Relaxed structures: CsCuCoS2

A uniaxial stress strained CsCuCoS2 along [001]. Positive strain is tensile. The atoms and the rest of the lattice relaxed, so that the only stress is the imposed one.

CsCuCoS2 (I-4m2), +1.5% uniaxial strain along [001], spin-polarized, relaxed in PBEsol (GPAW):
{"group": "I-4m2", "cell": {"a": 3.821, "c": 14.023}, "sites": [["Co", "2c", 0, 0.5, 0.25], ["Cs", "2a", 0, 0, 0], ["Cu", "2d", 0, 0.5, 0.75], ["S", "4e", 0, 0, 0.3412]]}

CsCuCoS2 (I-4m2), +3% uniaxial strain along [001], spin-polarized, relaxed in PBEsol (GPAW):
{"group": "I-4m2", "cell": {"a": 3.808, "c": 14.23}, "sites": [["Co", "2c", 0, 0.5, 0.25], ["Cs", "2a", 0, 0, 0], ["Cu", "2d", 0, 0.5, 0.75], ["S", "4e", 0, 0, 0.3408]]}

CsCuCoS2 (I-4m2), +4.5% uniaxial strain along [001], spin-polarized, relaxed in PBEsol (GPAW):
{"group": "I-4m2", "cell": {"a": 3.797, "c": 14.438}, "sites": [["Co", "2c", 0, 0.5, 0.25], ["Cs", "2a", 0, 0, 0], ["Cu", "2d", 0, 0.5, 0.75], ["S", "4e", 0, 0, 0.3403]]}

CsCuCoS2 (I-4m2), +4.5% uniaxial strain along [001], other dimensions held, spin-polarized, relaxed in PBEsol (GPAW):
{"group": "I-4m2", "cell": {"a": 3.834, "c": 14.438}, "sites": [["Co", "2c", 0, 0.5, 0.25], ["Cs", "2a", 0, 0, 0], ["Cu", "2d", 0, 0.5, 0.75], ["S", "4e", 0, 0, 0.3393]]}
